Relaxed structures: TiNi3

Films of TiNi3 with (100) faces were cut to different thicknesses. Each has the bulk's composition, and bare surfaces. The in-plane lattice was held at the bulk's, and all atoms relaxed.

The (100) surface of TiNi3 (I4/mmm), 3.5 Å film, relaxed in r2SCAN (VASP):
8
Lattice="7.2327 0 0 0 3.5628 0 0 0 14.7743" pbc="T T F"
Ti 3.616 1.781 6.479
Ni 1.734 0 6.591
Ni 5.499 0 6.591
Ni 0 1.781 6.678
Ni 3.616 0 8.097
Ni 1.882 1.781 8.184
Ni 5.35 1.781 8.184
Ti 0 0 8.295

The (100) surface of TiNi3 (I4/mmm), 3.5 Å film, relaxed in PBEsol (GPAW):
8
Lattice="7.1975 0 0 0 3.5512 0 0 0 14.7743" pbc="T T F"
Ti 3.599 1.776 6.477
Ni 1.711 0 6.595
Ni 5.486 0 6.595
Ni 0 1.776 6.688
Ni 3.599 0 8.086
Ni 1.887 1.776 8.179
Ni 5.31 1.776 8.179
Ti 0 0 8.297

The (100) surface of TiNi3 (I4/mmm), 5.3 Å film, relaxed in r2SCAN (VASP):
12
Lattice="7.2327 0 0 0 3.5628 0 0 0 16.5485" pbc="T T F"
Ni 0 1.781 6.523
Ti 3.616 1.781 6.513
Ni 1.831 0 6.588
Ni 5.401 0 6.588
Ti 0 0 8.274
Ni 3.616 0 8.274
Ni 1.881 1.781 8.274
Ni 5.351 1.781 8.274
Ni 1.831 0 9.96
Ni 5.401 0 9.96
Ni 0 1.781 10.025
Ti 3.616 1.781 10.035

The (100) surface of TiNi3 (I4/mmm), 5.3 Å film, relaxed in PBEsol (GPAW):
12
Lattice="7.1975 0 0 0 3.5512 0 0 0 16.5485" pbc="T T F"
Ni 0 1.776 6.528
Ti 3.599 1.776 6.514
Ni 1.814 0 6.594
Ni 5.384 0 6.594
Ti 0 0 8.274
Ni 3.599 0 8.274
Ni 1.877 1.776 8.274
Ni 5.321 1.776 8.274
Ni 1.814 0 9.954
Ni 5.384 0 9.954
Ni 0 1.776 10.021
Ti 3.599 1.776 10.035

The (100) surface of TiNi3 (I4/mmm), 7.1 Å film, relaxed in r2SCAN (VASP):
16
Lattice="7.2327 0 0 0 3.5628 0 0 0 18.3228" pbc="T T F"
Ni 0 1.781 6.51
Ti 3.616 1.781 6.541
Ni 1.805 0 6.578
Ni 5.427 0 6.578
Ni 3.616 0 8.211
Ti 0 0 8.267
Ni 1.829 1.781 8.271
Ni 5.403 1.781 8.271
Ni 1.787 0 10.052
Ni 5.446 0 10.052
Ni 0 1.781 10.111
Ti 3.616 1.781 10.056
Ni 1.811 1.781 11.745
Ni 5.422 1.781 11.745
Ti 0 0 11.782
Ni 3.616 0 11.813

The (100) surface of TiNi3 (I4/mmm), 7.1 Å film, relaxed in PBEsol (GPAW):
16
Lattice="7.1975 0 0 0 3.5512 0 0 0 18.3228" pbc="T T F"
Ni 0 1.776 6.518
Ti 3.599 1.776 6.542
Ni 1.792 0 6.587
Ni 5.406 0 6.587
Ni 3.599 0 8.212
Ti 0 0 8.265
Ni 1.825 1.776 8.276
Ni 5.373 1.776 8.276
Ni 1.774 0 10.047
Ni 5.423 0 10.047
Ni 0 1.776 10.111
Ti 3.599 1.776 10.057
Ni 1.807 1.776 11.736
Ni 5.39 1.776 11.736
Ti 0 0 11.781
Ni 3.599 0 11.805
